Relaxed structures: MgCd2ZnSe4

One point defect at a time was put into MgCd2ZnSe4: Zn-on-Mg antisite; Zn vacancy. The perfect cell has 32 atoms. Its lattice was held, and the atoms relaxed.

MgCd2ZnSe4 (Pm), relaxed in r2SCAN:
{"group": "Pm", "cell": {"a": 6.911, "b": 4.213, "c": 7.32, "beta": 90.05}, "sites": [["Cd", "1a", 0.4945, 0, 0.8288], ["Cd", "1b", 0.497, 0.5, 0.3375], ["Mg", "1a", 0.0021, 0, 0.1674], ["Se", "1a", 0.1106, 0, 0.824], ["Se", "1a", 0.6308, 0, 0.1645], ["Se", "1b", 0.1138, 0.5, 0.344], ["Se", "1b", 0.6457, 0.5, 0.6677], ["Zn", "1b", 0.0022, 0.5, 0.666]]}

MgCd2ZnSe4 (Pm), relaxed in PBEsol:
{"group": "Pm", "cell": {"a": 6.856, "b": 4.187, "c": 7.286, "beta": 90.05}, "sites": [["Cd", "1a", 0.4943, 0, 0.8284], ["Cd", "1b", 0.4976, 0.5, 0.3377], ["Mg", "1a", 0.0031, 0, 0.1672], ["Se", "1a", 0.1107, 0, 0.8227], ["Se", "1a", 0.6288, 0, 0.164], ["Se", "1b", 0.1147, 0.5, 0.3458], ["Se", "1b", 0.645, 0.5, 0.6677], ["Zn", "1b", 0.0023, 0.5, 0.6665]]}

MgCd2ZnSe4 (Pm), relaxed in r2SCAN+D3(BJ):
{"group": "Pm", "cell": {"a": 6.878, "b": 4.187, "c": 7.278, "beta": 90.05}, "sites": [["Cd", "1a", 0.4938, 0, 0.8288], ["Cd", "1b", 0.4966, 0.5, 0.3375], ["Mg", "1a", 0.0024, 0, 0.1673], ["Se", "1a", 0.1104, 0, 0.8242], ["Se", "1a", 0.6313, 0, 0.1644], ["Se", "1b", 0.1136, 0.5, 0.344], ["Se", "1b", 0.6461, 0.5, 0.6677], ["Zn", "1b", 0.0024, 0.5, 0.6662]]}

A neutral Zn-on-Mg antisite in MgCd2ZnSe4 (Pm), 32-atom cell, relaxed in r2SCAN:
32
Lattice="-6.9082 0 -7.3173 6.9144 0 -7.3231 6.9113 -8.4256 -0.0029" pbc="T T T"
Se 4.358 -4.2 -13.433
Zn -0.003 0 -13.412
Cd 3.465 -6.327 -12.176
Cd 3.411 -2.085 -12.182
Se 0.756 -2.033 -12.177
Zn 6.927 -6.35 -9.793
Zn 0.016 -2.076 -9.79
Se 4.463 -2.111 -9.768
Se 4.462 -6.334 -9.746
Se -2.45 -2.092 -9.743
Se 0.766 -4.192 -8.625
Cd 3.424 -4.214 -8.576
Se 7.678 -4.234 -8.627
Se 0.794 0 -8.603
Cd 3.455 0 -8.565
Cd -3.52 0 -8.545
Mg 0.014 -4.22 -6.102
Se 4.355 -4.225 -6.113
Mg 6.926 -4.206 -6.105
Se -2.526 0 -6.112
Mg 0.037 0 -6.083
Se 4.436 0 -6.116
Se 0.753 -6.392 -4.857
Cd 3.408 -6.34 -4.862
Cd 3.462 -2.099 -4.855
Se 7.717 -6.314 -4.788
Se 0.806 -2.112 -4.785
Se 4.46 -6.315 -2.448
Zn 6.926 -6.322 -2.422
Zn 0.014 -2.104 -2.419
Cd 3.421 -4.211 -1.256
Se 0.73 0 -1.195

A neutral Zn-on-Mg antisite in MgCd2ZnSe4 (Pm), 32-atom cell, relaxed in PBEsol:
32
Lattice="-6.8527 0 -7.2833 6.859 0 -7.2892 6.8558 -8.3736 -0.003" pbc="T T T"
Se 4.309 -4.173 -13.374
Zn 0 0 -13.351
Cd 3.442 -6.289 -12.118
Cd 3.385 -2.071 -12.125
Se 0.752 -2.012 -12.116
Se 4.421 -6.295 -9.701
Zn 6.874 -6.312 -9.75
Se -2.435 -2.079 -9.698
Zn 0.018 -2.062 -9.747
Se 4.422 -2.097 -9.724
Se 0.761 -4.164 -8.596
Se 7.617 -4.21 -8.599
Se 0.79 0 -8.573
Cd 3.396 -4.187 -8.539
Cd -3.493 0 -8.507
Cd 3.427 0 -8.527
Mg 0.022 -4.193 -6.075
Se 4.305 -4.2 -6.087
Mg 6.878 -4.18 -6.078
Se -2.515 0 -6.088
Mg 0.047 0 -6.057
Se 4.394 0 -6.091
Se 0.749 -6.362 -4.83
Cd 3.382 -6.303 -4.838
Cd 3.439 -2.085 -4.831
Se 7.662 -6.275 -4.749
Se 0.806 -2.099 -4.746
Se 4.419 -6.277 -2.438
Zn 6.872 -6.286 -2.404
Zn 0.017 -2.088 -2.401
Cd 3.393 -4.186 -1.252
Se 0.722 0 -1.184

A neutral Zn-on-Mg antisite in MgCd2ZnSe4 (Pm), 32-atom cell, relaxed in r2SCAN+D3(BJ):
32
Lattice="-6.8747 0 -7.2753 6.8808 0 -7.281 6.8777 -8.3742 -0.0029" pbc="T T T"
Se 4.341 -4.174 -13.357
Zn -0.002 0 -13.337
Cd 3.446 -6.288 -12.106
Cd 3.391 -2.072 -12.112
Se 0.751 -2.022 -12.108
Se 4.442 -6.295 -9.69
Zn 6.895 -6.31 -9.736
Se -2.435 -2.079 -9.687
Zn 0.017 -2.064 -9.733
Se 4.444 -2.098 -9.712
Se 0.761 -4.166 -8.574
Se 7.639 -4.208 -8.577
Se 0.788 0 -8.553
Cd 3.403 -4.188 -8.527
Cd -3.507 0 -8.496
Cd 3.433 0 -8.517
Mg 0.017 -4.193 -6.068
Se 4.338 -4.2 -6.078
Mg 6.894 -4.181 -6.071
Se -2.509 0 -6.079
Se 4.416 0 -6.083
Mg 0.04 0 -6.049
Se 0.748 -6.352 -4.83
Cd 3.387 -6.302 -4.834
Se 7.679 -6.275 -4.76
Se 0.801 -2.099 -4.757
Cd 3.443 -2.086 -4.828
Se 4.441 -6.276 -2.434
Zn 6.894 -6.284 -2.406
Zn 0.016 -2.09 -2.403
Cd 3.4 -4.186 -1.249
Se 0.725 0 -1.187

A neutral Zn vacancy in MgCd2ZnSe4 (Pm), 32-atom cell, relaxed in r2SCAN:
31
Lattice="-6.9082 0 -7.3173 6.9144 0 -7.3231 6.9113 -8.4256 -0.0029" pbc="T T T"
Mg 6.956 -8.389 -13.408
Se 4.358 -4.234 -13.444
Cd 3.432 -2.116 -12.183
Cd 3.459 -6.319 -12.066
Se 0.785 -2.101 -12.104
Se 4.675 -6.319 -9.759
Se 4.468 -2.104 -9.753
Se -2.443 -2.109 -9.75
Zn 0.048 -2.125 -9.726
Cd 3.455 -8.336 -8.634
Se 0.787 -4.254 -8.622
Cd 3.455 -4.302 -8.634
Se 7.659 -4.11 -8.583
Se 0.747 -0.103 -8.58
Cd 3.341 -0.01 -8.576
Se 4.346 -8.42 -6.128
Se 11.266 -8.405 -6.127
Mg 0.041 -4.249 -6.084
Se 4.346 -4.218 -6.128
Mg 6.937 -4.19 -6.112
Mg 0.025 -0.023 -6.109
Cd 3.336 -6.319 -4.87
Cd 3.429 -2.097 -4.863
Se 0.752 -6.319 -4.804
Se 7.704 -6.319 -4.816
Se 0.781 -2.111 -4.784
Zn 6.906 -6.319 -2.473
Se 4.433 -6.319 -2.446
Zn 0.045 -2.087 -2.405
Se 7.695 -8.385 -1.304
Cd 3.338 -4.202 -1.256

A neutral Zn vacancy in MgCd2ZnSe4 (Pm), 32-atom cell, relaxed in PBEsol:
31
Lattice="-6.8527 0 -7.2833 6.859 0 -7.2892 6.8558 -8.3736 -0.003" pbc="T T T"
Se 4.313 -4.211 -13.389
Mg 6.92 -8.319 -13.336
Cd 3.414 -2.104 -12.127
Cd 3.437 -6.28 -12
Se 7.577 -6.28 -11.972
Se 0.785 -2.088 -12.036
Se 4.677 -6.28 -9.72
Se -2.427 -2.1 -9.703
Zn 0.057 -2.113 -9.669
Se 4.429 -2.087 -9.706
Cd 3.438 -8.277 -8.606
Cd 3.438 -4.284 -8.606
Se 0.79 -4.232 -8.586
Se 7.574 -4.131 -8.586
Se 0.718 -0.056 -8.583
Cd 3.299 -0.011 -8.538
Se 4.295 -8.36 -6.105
Se 11.166 -8.349 -6.106
Se 4.295 -4.2 -6.105
Mg 6.894 -4.162 -6.101
Mg 0.038 -0.024 -6.098
Mg 0.061 -4.242 -6.047
Cd 3.286 -6.28 -4.847
Se 7.65 -6.28 -4.783
Cd 3.411 -2.083 -4.841
Se 0.782 -2.099 -4.75
Zn 6.845 -6.28 -2.461
Se 4.384 -6.28 -2.437
Zn 0.054 -2.074 -2.383
Se 7.642 -8.329 -1.303
Cd 3.296 -4.176 -1.251

A neutral Zn vacancy in MgCd2ZnSe4 (Pm), 32-atom cell, relaxed in r2SCAN+D3(BJ):
31
Lattice="-6.8747 0 -7.2753 6.8808 0 -7.281 6.8777 -8.3742 -0.0029" pbc="T T T"
Se 4.341 -4.209 -13.372
Mg 6.929 -8.331 -13.324
Cd 3.414 -2.103 -12.114
Cd 3.45 -6.281 -11.988
Se 0.778 -2.092 -12.038
Se 4.69 -6.281 -9.702
Se -2.432 -2.101 -9.691
Zn 0.051 -2.105 -9.666
Se 4.446 -2.086 -9.694
Cd 3.442 -8.279 -8.59
Cd 3.442 -4.282 -8.59
Se 0.787 -4.225 -8.567
Se 7.602 -4.124 -8.557
Se 0.724 -0.063 -8.554
Cd 3.308 -0.004 -8.528
Se 4.327 -8.363 -6.093
Se 11.216 -8.353 -6.097
Se 4.327 -4.198 -6.093
Mg 6.907 -4.17 -6.088
Mg 0.029 -0.017 -6.085
Mg 0.048 -4.23 -6.043
Cd 3.303 -6.281 -4.836
Se 7.674 -6.281 -4.787
Se 0.775 -2.095 -4.76
Cd 3.411 -2.084 -4.836
Se 0.73 -6.281 -4.73
Zn 6.877 -6.281 -2.456
Se 4.417 -6.281 -2.432
Zn 0.048 -2.082 -2.388
Se 7.662 -8.336 -1.292
Cd 3.305 -4.183 -1.25
